Relaxed structures from a DFT study of Al on Dy's site in Dy2O3 (Ia-3)

They can include metastable forms and reference structures, such as a clean host or a free molecule. Learned potentials proposed many of the starting structures, and made any amorphous part.

A periodic cell (1 Al, 63 Dy and 96 O atoms, charge +2), relaxed in r2SCAN:
160
Lattice="-10.5989 -10.5989 0 -10.5989 0 -10.5989 0 -10.5989 -10.5989" pbc="T T T"
O -12.007 -11.806 -20.311
O -14.848 -14.369 -19.827
O -17.286 -16.936 -19.698
Dy -12.897 -10.605 -18.585
Dy -13.596 -15.88 -18.548
Dy -15.918 -13.238 -18.2
Dy -10.587 -7.957 -18.238
O -9.226 -9.633 -17.484
O -17.293 -14.829 -17.366
O -14.534 -11.629 -17.406
O -16.939 -19.722 -17.305
O -14.856 -17.386 -17.281
O -11.638 -12.094 -17.348
O -19.708 -17.304 -16.956
O -12.093 -9.226 -16.999
O -14.415 -14.52 -16.949
Dy -13.246 -18.198 -15.897
Dy -15.903 -15.896 -15.907
Dy -10.611 -15.876 -15.91
Dy -18.555 -13.574 -15.85
Dy -13.248 -12.899 -15.926
Dy -10.604 -10.611 -15.917
Dy -7.945 -8.298 -15.897
Dy -10.592 -5.332 -15.91
O -17.401 -17.292 -14.87
O -12.105 -14.515 -14.862
O -9.114 -11.962 -14.862
O -14.382 -19.832 -14.837
O -14.412 -9.224 -14.846
O -9.561 -9.096 -14.563
O -11.645 -17.393 -14.526
O -16.956 -14.418 -14.521
O -14.846 -12.098 -14.539
O -11.655 -6.795 -14.525
O -14.534 -16.941 -14.407
O -19.847 -14.868 -14.381
O -9.237 -14.845 -14.412
O -11.973 -11.633 -14.438
O -6.67 -9.556 -14.416
Dy -15.888 -18.555 -13.594
Dy -10.606 -13.242 -13.595
Dy -18.201 -15.935 -13.263
Dy -12.906 -15.894 -13.259
Dy -13.581 -10.594 -13.258
Dy -8.299 -10.598 -13.251
Dy -2.989 -10.62 -13.215
Dy -12.924 -5.319 -13.233
Dy -10.641 -18.549 -12.857
Dy -15.868 -13.262 -12.938
Dy -5.324 -13.245 -12.901
Dy -10.597 -7.951 -12.912
O -9.247 -16.977 -12.097
O -14.518 -14.85 -12.1
O -17.307 -11.686 -12.073
O -6.686 -11.627 -12.086
O -11.971 -9.544 -12.095
O -9.232 -6.332 -12.08
O -11.647 -14.401 -11.973
O -9.564 -12.086 -11.972
O -14.851 -9.108 -11.96
O -4.223 -9.09 -11.964
O -6.347 -6.818 -11.974
O -11.928 -20.314 -11.944
O -11.628 -3.786 -11.949
O -17.354 -14.57 -11.666
O -14.409 -11.97 -11.654
O -9.104 -9.217 -11.653
O -12.119 -17.293 -11.641
O -6.81 -14.52 -11.64
O -3.847 -11.96 -11.638
O -12.087 -6.66 -11.632
O -20.266 -11.893 -11.289
Al -10.828 -20.925 -10.599
Dy -7.997 -18.213 -10.571
Dy -15.859 -15.941 -10.607
Dy -10.61 -15.881 -10.594
Dy -5.313 -15.88 -10.599
Dy -13.247 -13.585 -10.593
Dy -18.365 -13.016 -10.583
Dy -7.962 -12.894 -10.59
Dy -15.861 -10.586 -10.606
Dy -10.598 -10.594 -10.594
Dy -5.325 -10.585 -10.586
Dy -13.236 -8.29 -10.591
Dy -2.668 -8.302 -10.577
Dy -7.95 -7.605 -10.588
Dy -10.596 -5.315 -10.594
Dy -13.258 -2.927 -10.616
O -9.421 -0.868 -9.82
O -17.367 -9.216 -9.579
O -14.4 -6.656 -9.561
O -9.116 -14.514 -9.543
O -12.099 -11.963 -9.537
O -6.803 -9.213 -9.527
O -3.788 -6.679 -9.531
O -9.094 -3.87 -9.543
O -0.907 -9.184 -9.324
O -9.565 -17.361 -9.218
O -14.873 -14.398 -9.229
O -16.99 -12.096 -9.19
O -6.358 -12.075 -9.212
O -11.638 -9.093 -9.21
O -9.556 -6.772 -9.213
O -11.978 -14.844 -9.099
O -9.235 -11.629 -9.091
O -14.519 -9.558 -9.099
O -3.917 -9.532 -9.095
O -6.667 -6.33 -9.102
O -11.972 -4.177 -9.094
Dy -10.642 -2.631 -8.398
Dy -10.6 -13.238 -8.276
Dy -15.875 -7.915 -8.316
Dy -5.309 -7.94 -8.263
Dy -8.295 -15.878 -7.94
Dy -12.887 -10.589 -7.93
Dy -7.621 -10.588 -7.928
Dy -18.108 -10.512 -7.924
Dy -8.291 -5.288 -7.933
Dy -2.99 -5.293 -7.937
Dy -10.591 -7.948 -7.586
Dy -5.285 -2.661 -7.579
O -14.514 -11.642 -6.784
O -1.366 -6.356 -6.809
O -11.974 -6.339 -6.81
O -6.673 -4.245 -6.785
O -9.228 -9.559 -6.737
O -4.253 -6.784 -6.657
O -9.574 -3.758 -6.715
O -9.558 -14.391 -6.638
O -11.619 -12.079 -6.634
O -6.354 -9.088 -6.634
O -6.83 -11.954 -6.305
O -12.067 -9.23 -6.302
O -9.098 -6.657 -6.332
O -3.797 -3.921 -6.328
O -6.791 -1.353 -6.349
Dy -13.253 -12.895 -5.301
Dy -5.308 -10.592 -5.286
Dy -7.957 -8.275 -5.265
Dy -2.653 -7.617 -5.307
Dy -5.306 -5.296 -5.281
Dy -7.962 -2.982 -5.302
Dy -5.277 -0.009 -5.272
Dy -10.594 -10.586 -5.247
O -6.79 -6.666 -4.235
O -1.474 -3.918 -4.234
O -9.1 -11.976 -3.976
O -9.548 -9.095 -3.854
O -6.36 -3.797 -3.922
O -4.249 -1.494 -3.914
O -11.974 -11.663 -3.776
O -3.923 -6.34 -3.792
O -6.7 -9.55 -3.728
Dy -10.691 -13.329 -3.015
Dy -5.297 -7.931 -2.969
Dy -7.627 -5.299 -2.644
Dy -8.295 -10.494 -2.538
O -3.918 -4.232 -1.487
O -6.371 -6.803 -1.354
O -9.343 -9.268 -0.858

A periodic cell (1 Al, 63 Dy and 96 O atoms, charge -2), relaxed in r2SCAN:
160
Lattice="-10.5989 -10.5989 0 -10.5989 0 -10.5989 0 -10.5989 -10.5989" pbc="T T T"
Al -20.479 -20.479 -20.479
O -12.331 -12.147 -19.93
O -14.874 -14.425 -19.817
O -17.279 -16.934 -19.666
Dy -12.892 -10.617 -18.557
Dy -13.575 -15.883 -18.539
Dy -15.863 -13.232 -18.193
Dy -10.428 -8.024 -18.236
O -17.242 -14.825 -17.368
O -14.512 -11.623 -17.361
O -16.934 -19.666 -17.279
O -14.825 -17.368 -17.242
O -11.594 -12.081 -17.211
O -9.165 -9.61 -17.202
O -12.029 -9.206 -16.97
O -19.666 -17.279 -16.934
O -14.376 -14.507 -16.927
Dy -13.232 -18.193 -15.863
Dy -15.878 -15.879 -15.879
Dy -10.589 -15.869 -15.892
Dy -18.539 -13.576 -15.883
Dy -13.223 -12.886 -15.884
Dy -15.892 -10.589 -15.869
Dy -5.322 -10.603 -15.914
Dy -7.928 -8.286 -15.855
Dy -10.591 -10.58 -15.849
O -14.425 -19.817 -14.874
O -14.376 -9.224 -14.858
O -17.368 -17.242 -14.825
O -12.084 -14.508 -14.835
O -9.087 -11.965 -14.802
O -11.623 -17.361 -14.512
O -16.926 -14.376 -14.507
O -14.835 -12.084 -14.508
O -9.53 -9.084 -14.458
O -11.631 -6.806 -14.525
O -14.507 -16.927 -14.377
O -19.817 -14.874 -14.425
O -9.223 -14.858 -14.377
O -11.962 -11.644 -14.357
O -6.659 -9.544 -14.385
Dy -15.883 -18.54 -13.576
Dy -10.582 -13.236 -13.57
Dy -2.999 -10.592 -13.263
Dy -12.912 -5.304 -13.257
Dy -18.193 -15.863 -13.233
Dy -12.885 -15.883 -13.223
Dy -13.57 -10.582 -13.236
Dy -8.273 -10.586 -13.22
Dy -10.617 -18.557 -12.892
Dy -5.304 -13.257 -12.912
Dy -15.883 -13.223 -12.886
Dy -10.579 -7.928 -12.883
O -12.147 -19.93 -12.331
O -14.508 -14.835 -12.084
O -19.93 -12.331 -12.147
O -17.211 -11.594 -12.081
O -6.656 -11.638 -12.078
O -11.943 -9.539 -12.078
O -9.201 -6.33 -12.084
O -9.206 -16.97 -12.029
O -11.644 -14.357 -11.962
O -14.801 -9.087 -11.965
O -4.309 -9.11 -11.951
O -6.334 -6.775 -11.961
O -11.661 -3.81 -11.987
O -9.539 -12.078 -11.944
O -3.81 -11.987 -11.661
O -12.081 -17.211 -11.595
O -17.361 -14.512 -11.623
O -6.806 -14.525 -11.631
O -14.357 -11.962 -11.644
O -9.081 -9.21 -11.609
O -12.078 -6.657 -11.639
Dy -15.869 -15.892 -10.59
Dy -10.58 -15.849 -10.591
Dy -13.236 -13.57 -10.582
Dy -18.557 -12.892 -10.618
Dy -7.928 -12.883 -10.579
Dy -15.849 -10.591 -10.581
Dy -10.579 -10.579 -10.579
Dy -5.266 -10.605 -10.585
Dy -13.22 -8.273 -10.586
Dy -2.588 -8.341 -10.65
Dy -7.925 -7.588 -10.581
Dy -15.914 -5.322 -10.603
Dy -10.584 -5.267 -10.605
Dy -13.262 -3 -10.592
Dy -8.024 -18.236 -10.428
O -17.201 -9.165 -9.61
O -3.776 -6.673 -9.561
O -9.083 -14.458 -9.53
O -12.078 -11.943 -9.539
O -6.773 -9.218 -9.539
O -14.385 -6.659 -9.544
O -9.102 -3.887 -9.536
O -0.93 -9.258 -9.352
O -9.351 -0.931 -9.258
O -9.61 -17.201 -9.165
O -14.858 -14.377 -9.224
O -6.33 -12.084 -9.201
O -16.969 -12.029 -9.206
O -11.609 -9.081 -9.21
O -9.538 -6.774 -9.218
O -11.965 -14.801 -9.087
O -9.21 -11.609 -9.081
O -14.458 -9.53 -9.084
O -3.887 -9.536 -9.102
O -6.655 -6.326 -9.088
O -11.951 -4.309 -9.111
Dy -10.586 -13.22 -8.273
Dy -15.855 -7.928 -8.286
Dy -5.266 -7.939 -8.298
Dy -10.65 -2.588 -8.341
Dy -18.235 -10.428 -8.024
Dy -2.969 -5.296 -7.951
Dy -8.286 -15.855 -7.928
Dy -12.883 -10.579 -7.928
Dy -7.588 -10.58 -7.926
Dy -8.297 -5.267 -7.939
Dy -10.58 -7.925 -7.588
Dy -5.332 -2.614 -7.609
O -14.525 -11.631 -6.806
O -9.218 -9.539 -6.774
O -11.96 -6.334 -6.776
O -1.355 -6.338 -6.816
O -6.676 -4.24 -6.788
O -9.544 -14.385 -6.659
O -11.638 -12.078 -6.657
O -6.326 -9.088 -6.656
O -4.24 -6.788 -6.676
O -9.561 -3.776 -6.673
O -3.819 -3.92 -6.355
O -6.775 -11.961 -6.335
O -12.084 -9.201 -6.33
O -9.088 -6.655 -6.326
O -6.816 -1.355 -6.338
Dy -10.603 -15.914 -5.322
Dy -13.257 -12.912 -5.304
Dy -10.605 -10.585 -5.267
Dy -7.939 -8.297 -5.267
Dy -2.614 -7.609 -5.332
Dy -5.297 -5.297 -5.297
Dy -7.95 -2.969 -5.296
O -9.11 -11.951 -4.309
O -1.518 -3.96 -4.286
O -6.788 -6.676 -4.24
O -4.285 -1.518 -3.96
O -9.536 -9.102 -3.887
O -6.355 -3.819 -3.92
O -11.986 -11.661 -3.81
O -6.673 -9.561 -3.776
O -3.92 -6.355 -3.819
Dy -10.592 -13.262 -3
Dy -5.296 -7.951 -2.969
Dy -8.341 -10.65 -2.588
Dy -7.609 -5.332 -2.614
O -3.96 -4.286 -1.518
O -6.338 -6.816 -1.355
O -9.258 -9.351 -0.931

A periodic cell (1 Al, 63 Dy and 96 O atoms, charge -1, atomic moments summing to 0.5 μB), relaxed in r2SCAN:
160
Lattice="-10.5989 -10.5989 0 -10.5989 0 -10.5989 0 -10.5989 -10.5989" pbc="T T T"
Al -21.195 -21.195 -21.195
O -11.934 -11.877 -20.346
O -14.843 -14.394 -19.833
O -17.276 -16.951 -19.703
Dy -13.577 -15.884 -18.553
Dy -12.84 -10.635 -18.623
Dy -10.586 -7.98 -18.252
Dy -15.888 -13.239 -18.216
O -17.269 -14.845 -17.39
O -14.51 -11.635 -17.405
O -9.225 -9.546 -17.378
O -16.95 -19.703 -17.275
O -14.845 -17.39 -17.269
O -11.637 -12.099 -17.314
O -12.099 -9.236 -17
O -19.703 -17.276 -16.949
O -14.404 -14.524 -16.947
Dy -13.239 -18.216 -15.888
Dy -15.899 -15.899 -15.9
Dy -18.553 -13.577 -15.884
Dy -13.248 -12.904 -15.917
Dy -10.599 -10.598 -15.911
Dy -7.945 -8.287 -15.897
O -12.101 -14.53 -14.856
O -14.404 -9.231 -14.853
O -14.394 -19.833 -14.842
O -17.389 -17.27 -14.844
O -9.107 -11.969 -14.846
O -11.636 -17.406 -14.509
O -16.948 -14.405 -14.524
O -14.855 -12.102 -14.53
O -9.553 -9.106 -14.524
O -11.646 -6.801 -14.532
O -14.524 -16.947 -14.404
O -9.231 -14.853 -14.403
O -19.833 -14.841 -14.39
O -11.976 -11.647 -14.418
O -6.666 -9.553 -14.397
Dy -15.883 -18.554 -13.577
Dy -10.604 -13.251 -13.594
Dy -13.593 -10.604 -13.252
Dy -12.912 -5.3 -13.252
Dy -18.214 -15.891 -13.24
Dy -12.903 -15.917 -13.248
Dy -8.29 -10.598 -13.246
Dy -2.944 -10.61 -13.22
Dy -5.3 -13.252 -12.912
Dy -15.917 -13.249 -12.903
Dy -10.6 -7.952 -12.908
Dy -10.634 -18.623 -12.84
O -9.236 -16.997 -12.098
O -14.531 -14.857 -12.101
O -17.314 -11.638 -12.099
O -6.673 -11.644 -12.091
O -11.971 -9.561 -12.094
O -9.228 -6.351 -12.089
O -11.648 -14.418 -11.976
O -9.561 -12.095 -11.972
O -14.846 -9.108 -11.97
O -4.199 -9.099 -11.961
O -6.345 -6.796 -11.967
O -11.65 -3.819 -11.972
O -11.877 -20.346 -11.935
O -20.344 -11.937 -11.878
O -3.818 -11.972 -11.651
O -12.098 -17.313 -11.635
O -17.408 -14.51 -11.636
O -6.801 -14.531 -11.645
O -14.418 -11.976 -11.647
O -9.103 -9.226 -11.637
O -12.092 -6.674 -11.645
Dy -7.978 -18.253 -10.589
Dy -10.596 -15.91 -10.599
Dy -13.251 -13.594 -10.604
Dy -7.952 -12.908 -10.6
Dy -18.622 -12.839 -10.632
Dy -15.911 -10.598 -10.598
Dy -10.599 -10.6 -10.598
Dy -5.286 -10.6 -10.599
Dy -2.575 -8.359 -10.567
Dy -13.246 -8.29 -10.598
Dy -7.947 -7.604 -10.594
Dy -10.601 -5.288 -10.598
Dy -5.299 -5.301 -10.599
Dy -13.219 -2.944 -10.609
O -9.106 -14.524 -9.552
O -12.096 -11.972 -9.56
O -6.779 -9.222 -9.551
O -14.397 -6.667 -9.553
O -3.79 -6.688 -9.562
O -9.1 -3.884 -9.563
O -17.379 -9.226 -9.547
O -0.851 -9.263 -9.322
O -9.322 -0.849 -9.265
O -9.548 -17.379 -9.225
O -14.854 -14.403 -9.231
O -16.999 -12.098 -9.236
O -6.352 -12.09 -9.228
O -11.637 -9.103 -9.226
O -9.55 -6.78 -9.222
O -11.97 -14.847 -9.108
O -9.227 -11.637 -9.103
O -14.525 -9.554 -9.106
O -3.883 -9.56 -9.099
O -6.667 -6.342 -9.097
O -11.961 -4.201 -9.099
Dy -10.565 -2.575 -8.358
Dy -10.598 -13.247 -8.289
Dy -15.898 -7.946 -8.286
Dy -5.281 -7.95 -8.295
Dy -18.253 -10.587 -7.978
Dy -12.908 -10.6 -7.951
Dy -2.984 -5.307 -7.958
Dy -8.286 -15.898 -7.946
Dy -7.604 -10.594 -7.946
Dy -8.295 -5.281 -7.949
Dy -10.594 -7.947 -7.604
Dy -5.315 -2.644 -7.621
O -14.531 -11.645 -6.801
O -9.222 -9.551 -6.78
O -1.365 -6.357 -6.807
O -11.967 -6.345 -6.795
O -6.674 -4.251 -6.794
O -9.553 -14.398 -6.665
O -11.645 -12.092 -6.673
O -6.342 -9.097 -6.668
O -4.25 -6.793 -6.674
O -9.563 -3.793 -6.688
O -12.09 -9.229 -6.351
O -3.808 -3.928 -6.354
O -6.804 -1.365 -6.355
O -6.795 -11.967 -6.345
O -9.097 -6.668 -6.342
Dy -13.252 -12.912 -5.301
Dy -10.599 -10.6 -5.287
Dy -5.3 -10.6 -5.299
Dy -7.949 -8.295 -5.28
Dy -2.646 -7.622 -5.314
Dy -10.599 -5.3 -5.3
Dy -5.299 -5.298 -5.297
Dy 0 -5.3 -5.299
Dy -7.959 -2.982 -5.31
Dy -5.299 -0.001 -5.299
O -6.794 -6.674 -4.251
O -9.098 -11.961 -4.199
O -1.495 -3.922 -4.249
O -9.561 -9.099 -3.883
O -6.353 -3.808 -3.928
O -4.248 -1.496 -3.922
O -11.972 -11.652 -3.82
O -6.688 -9.564 -3.793
O -3.929 -6.354 -3.808
Dy -5.31 -7.96 -2.982
Dy -10.611 -13.218 -2.946
Dy -8.358 -10.564 -2.574
Dy -7.621 -5.314 -2.645
O -3.922 -4.248 -1.495
O -6.355 -6.804 -1.365
O -9.266 -9.322 -0.849
Dy -5.3 -5.299 0

A periodic cell (1 Al, 63 Dy and 96 O atoms, charge +3, atomic moments summing to 0.9 μB), relaxed in r2SCAN:
160
Lattice="-10.5989 -10.5989 0 -10.5989 0 -10.5989 0 -10.5989 -10.5989" pbc="T T T"
Al -10.79 -10.718 -20.599
O -12.043 -11.904 -20.148
O -14.845 -14.377 -19.819
O -17.281 -16.93 -19.698
Dy -13.602 -15.895 -18.536
Dy -12.974 -10.625 -18.454
Dy -15.931 -13.264 -18.193
Dy -10.582 -7.957 -18.206
O -17.301 -14.852 -17.367
O -14.558 -11.664 -17.371
O -9.259 -9.595 -17.41
O -16.987 -19.717 -17.299
O -14.867 -17.399 -17.268
O -11.672 -12.117 -17.27
O -19.721 -17.3 -16.952
O -12.117 -9.231 -16.975
O -14.429 -14.535 -16.934
Dy -13.259 -18.208 -15.906
Dy -15.914 -15.91 -15.889
Dy -10.611 -15.89 -15.9
Dy -18.564 -13.593 -15.871
Dy -13.274 -12.936 -15.865
Dy -10.62 -10.618 -15.87
Dy -5.339 -10.599 -15.924
Dy -7.961 -8.302 -15.881
Dy -10.599 -5.337 -15.916
O -14.425 -19.843 -14.879
O -17.407 -17.292 -14.846
O -12.113 -14.543 -14.84
O -9.123 -11.974 -14.848
O -14.411 -9.228 -14.849
O -11.64 -17.395 -14.53
O -16.975 -14.421 -14.509
O -14.888 -12.102 -14.511
O -9.573 -9.109 -14.53
O -11.657 -6.792 -14.525
O -14.534 -16.961 -14.403
O -19.863 -14.867 -14.394
O -9.234 -14.86 -14.399
O -11.994 -11.659 -14.391
O -6.677 -9.562 -14.405
Dy -15.895 -18.558 -13.591
Dy -10.608 -13.261 -13.575
Dy -3.066 -10.669 -13.33
Dy -18.222 -15.928 -13.247
Dy -12.922 -15.913 -13.246
Dy -13.608 -10.603 -13.242
Dy -8.3 -10.605 -13.24
Dy -12.916 -5.316 -13.245
Dy -10.534 -18.456 -12.947
Dy -15.926 -13.268 -12.906
Dy -5.317 -13.256 -12.896
Dy -10.607 -7.955 -12.904
O -11.831 -20.31 -12.166
O -9.215 -16.935 -12.091
O -14.546 -14.856 -12.11
O -17.456 -11.7 -12.059
O -6.662 -11.629 -12.085
O -11.993 -9.543 -12.094
O -9.237 -6.346 -12.081
O -11.669 -14.429 -11.964
O -9.558 -12.102 -11.966
O -14.881 -9.108 -11.968
O -4.119 -9.096 -11.978
O -6.346 -6.824 -11.97
O -11.563 -3.712 -11.95
O -12.072 -17.36 -11.664
O -17.401 -14.554 -11.613
O -6.784 -14.517 -11.638
O -14.477 -11.972 -11.639
O -3.802 -11.97 -11.649
O -9.115 -9.228 -11.644
O -12.104 -6.641 -11.635
Dy -10.612 -15.885 -10.584
Dy -5.285 -15.88 -10.593
Dy -13.272 -13.587 -10.598
Dy -7.954 -12.902 -10.592
Dy -15.91 -10.564 -10.607
Dy -10.61 -10.6 -10.602
Dy -5.299 -10.601 -10.591
Dy -13.257 -8.284 -10.598
Dy -7.954 -7.621 -10.595
Dy -10.591 -5.315 -10.591
Dy -5.285 -5.337 -10.608
Dy -13.256 -2.969 -10.602
Dy -7.922 -18.161 -10.548
Dy -18.414 -12.972 -10.481
Dy -2.645 -8.299 -10.542
O -9.114 -14.53 -9.553
O -12.113 -11.971 -9.56
O -17.407 -9.213 -9.554
O -6.777 -9.228 -9.557
O -3.766 -6.701 -9.558
O -14.411 -6.666 -9.544
O -9.108 -3.894 -9.522
O -9.348 -0.939 -9.389
O -0.898 -9.265 -9.302
O -9.572 -17.391 -9.218
O -14.879 -14.417 -9.231
O -16.972 -12.104 -9.203
O -6.335 -12.082 -9.22
O -11.663 -9.096 -9.227
O -9.554 -6.781 -9.224
O -11.987 -14.852 -9.107
O -9.233 -11.643 -9.105
O -14.552 -9.562 -9.118
O -3.895 -9.548 -9.087
O -6.66 -6.35 -9.097
O -11.973 -4.219 -9.092
Dy -10.608 -13.242 -8.296
Dy -5.303 -7.951 -8.277
Dy -15.893 -7.941 -8.286
Dy -10.619 -2.707 -8.265
Dy -12.914 -10.593 -7.963
Dy -7.616 -10.599 -7.954
Dy -8.31 -15.882 -7.934
Dy -18.23 -10.551 -7.948
Dy -8.279 -5.312 -7.937
Dy -2.993 -5.298 -7.945
Dy -10.612 -7.944 -7.614
Dy -5.302 -2.669 -7.592
O -14.542 -11.644 -6.808
O -9.233 -9.55 -6.796
O -1.374 -6.366 -6.812
O -11.981 -6.341 -6.798
O -6.677 -4.253 -6.784
O -9.571 -14.4 -6.655
O -11.642 -12.083 -6.675
O -6.343 -9.104 -6.672
O -4.258 -6.791 -6.666
O -9.556 -3.797 -6.671
O -9.109 -6.66 -6.352
O -3.808 -3.929 -6.35
O -6.835 -1.365 -6.378
O -6.837 -11.964 -6.315
O -12.093 -9.23 -6.337
Dy -13.281 -12.893 -5.354
Dy -10.612 -10.576 -5.318
Dy -5.307 -10.602 -5.298
Dy -7.943 -8.252 -5.341
Dy -2.659 -7.61 -5.3
Dy -5.304 -5.294 -5.295
Dy -7.958 -2.987 -5.287
O -1.504 -3.918 -4.267
O -6.789 -6.666 -4.249
O -9.137 -11.983 -4.074
O -9.539 -9.068 -3.955
O -6.346 -3.796 -3.922
O -4.285 -1.501 -3.945
O -12.019 -11.643 -3.849
O -6.67 -9.533 -3.802
O -3.918 -6.33 -3.792
Dy -10.731 -13.311 -3.106
Dy -5.288 -7.919 -2.986
Dy -8.237 -10.484 -2.731
Dy -7.597 -5.283 -2.65
O -3.89 -4.236 -1.476
O -6.337 -6.784 -1.358
O -10.768 -10.651 -1.25
O -9.034 -9.178 -1.087

A periodic cell (1 Al, 31 Dy and 48 O atoms, charge -2), relaxed in r2SCAN:
80
Lattice="0 0 -10.5989 0 10.5989 0 10.5989 0 0" pbc="T T T"
Al 0.003 0.005 -10.597
Dy 5.306 0.002 -10.592
Dy 8.037 2.259 -10.557
Dy 5.3 5.305 -10.597
Dy 7.964 7.678 -10.59
O 9.278 9.332 -9.762
O 6.801 3.919 -9.566
O 1.497 6.72 -9.551
O 3.825 1.372 -9.525
O 9.755 1.338 -9.319
O 1.279 9.764 -9.267
O 1.07 3.831 -9.232
O 6.344 6.781 -9.232
O 4.182 9.098 -9.235
O 6.715 1.056 -9.099
O 3.93 4.25 -9.099
O 9.236 6.423 -9.09
Dy 5.315 2.656 -8.284
Dy 0.042 8.045 -8.346
Dy 2.934 0.006 -7.965
Dy 7.638 5.295 -7.972
Dy 8.345 10.559 -8.042
Dy 2.313 5.323 -7.95
Dy 10.595 2.639 -7.664
Dy 5.319 7.987 -7.641
O 1.366 1.077 -6.774
O 9.235 4.258 -6.781
O 3.933 6.366 -6.798
O 6.687 9.581 -6.79
O 4.244 1.508 -6.664
O 6.357 3.809 -6.665
O 1.033 6.809 -6.685
O 9.556 9.111 -6.711
O 9.093 1.369 -6.412
O 1.497 3.939 -6.354
O 6.801 6.677 -6.354
O 3.818 9.244 -6.346
Dy 5.298 0.009 -5.295
Dy 10.596 0.011 -5.297
Dy 2.647 2.321 -5.281
Dy 7.975 2.969 -5.285
Dy 0 5.308 -5.298
Dy 5.299 5.31 -5.299
Dy 2.628 7.647 -5.311
Dy 7.951 8.297 -5.312
O 6.78 1.375 -4.249
O 3.8 3.942 -4.24
O 9.103 6.678 -4.24
O 1.506 9.244 -4.183
O 1.045 1.505 -3.885
O 9.567 3.808 -3.91
O 4.243 6.809 -3.929
O 6.356 9.109 -3.93
O 3.912 1.043 -3.794
O 6.668 4.252 -3.798
O 1.365 6.354 -3.82
O 9.236 9.537 -3.822
Dy 5.287 2.636 -2.958
Dy 0.003 7.974 -2.93
Dy 2.252 0.05 -2.559
Dy 7.665 0.011 -2.632
Dy 2.958 5.322 -2.622
Dy 8.287 5.295 -2.645
Dy 5.286 7.961 -2.311
Dy 10.556 2.569 -2.25
O 1.363 4.191 -1.505
O 6.667 6.363 -1.496
O 3.887 9.562 -1.494
O 6.413 1.513 -1.361
O 4.249 3.823 -1.363
O 9.526 6.786 -1.361
O 9.32 0.854 -1.331
O 0.847 9.277 -1.277
O 6.778 9.242 -1.074
O 9.103 3.896 -1.043
O 3.803 6.694 -1.029
O 1.331 1.286 -0.841
Dy 2.631 2.941 0.001
Dy 0.001 5.311 -0.001
Dy 2.561 8.354 -0.042

A periodic cell (32 Dy and 48 O atoms), relaxed in HSE06:
80
Lattice="0 0 -10.5989 0 10.5989 0 10.5989 0 0" pbc="T T T"
O 3.8 1.372 -9.556
O 6.799 3.927 -9.556
O 1.5 6.672 -9.557
O 9.099 9.227 -9.557
O 9.557 1.5 -9.227
O 1.043 3.8 -9.227
O 6.342 6.799 -9.227
O 4.257 9.099 -9.227
O 6.672 1.042 -9.099
O 3.927 4.257 -9.099
O 9.227 6.342 -9.099
O 1.372 9.557 -9.099
Dy 5.299 2.65 -8.295
Dy 0 7.949 -8.295
Dy 2.995 0 -7.949
Dy 8.295 0 -7.949
Dy 2.304 5.299 -7.949
Dy 7.603 5.3 -7.949
Dy 0 2.65 -7.603
Dy 5.299 7.949 -7.603
O 1.372 1.043 -6.799
O 9.227 4.257 -6.799
O 3.927 6.342 -6.799
O 6.671 9.556 -6.799
O 4.257 1.5 -6.671
O 6.342 3.8 -6.672
O 1.042 6.799 -6.671
O 9.557 9.099 -6.672
O 9.099 1.372 -6.342
O 1.5 3.927 -6.342
O 6.799 6.672 -6.342
O 3.8 9.227 -6.342
Dy 0 0 -5.299
Dy 5.299 0 -5.299
Dy 2.65 2.304 -5.299
Dy 7.949 2.996 -5.3
Dy 0 5.299 -5.299
Dy 5.299 5.299 -5.299
Dy 2.65 7.603 -5.299
Dy 7.949 8.295 -5.299
O 6.799 1.372 -4.257
O 3.8 3.927 -4.257
O 9.099 6.671 -4.257
O 1.5 9.227 -4.257
O 1.042 1.5 -3.927
O 9.556 3.799 -3.927
O 4.257 6.799 -3.927
O 6.342 9.099 -3.927
O 3.927 1.042 -3.799
O 6.672 4.257 -3.8
O 1.372 6.342 -3.8
O 9.227 9.556 -3.8
Dy 5.3 2.65 -2.996
Dy 0 7.949 -2.995
Dy 2.304 0 -2.65
Dy 7.603 0 -2.65
Dy 2.996 5.299 -2.65
Dy 8.295 5.299 -2.65
Dy 0 2.65 -2.304
Dy 5.299 7.949 -2.304
O 9.227 1.042 -1.5
O 1.372 4.257 -1.5
O 6.672 6.342 -1.5
O 3.927 9.557 -1.5
O 6.342 1.5 -1.372
O 4.257 3.8 -1.372
O 9.556 6.799 -1.372
O 1.042 9.099 -1.372
O 1.5 1.372 -1.042
O 9.099 3.927 -1.042
O 3.799 6.671 -1.042
O 6.799 9.227 -1.043
Dy 0 0 0
Dy 5.299 0 0
Dy 7.949 2.304 0
Dy 2.65 2.995 0
Dy 0 5.299 0
Dy 5.299 5.299 0
Dy 7.949 7.603 0
Dy 2.65 8.295 0
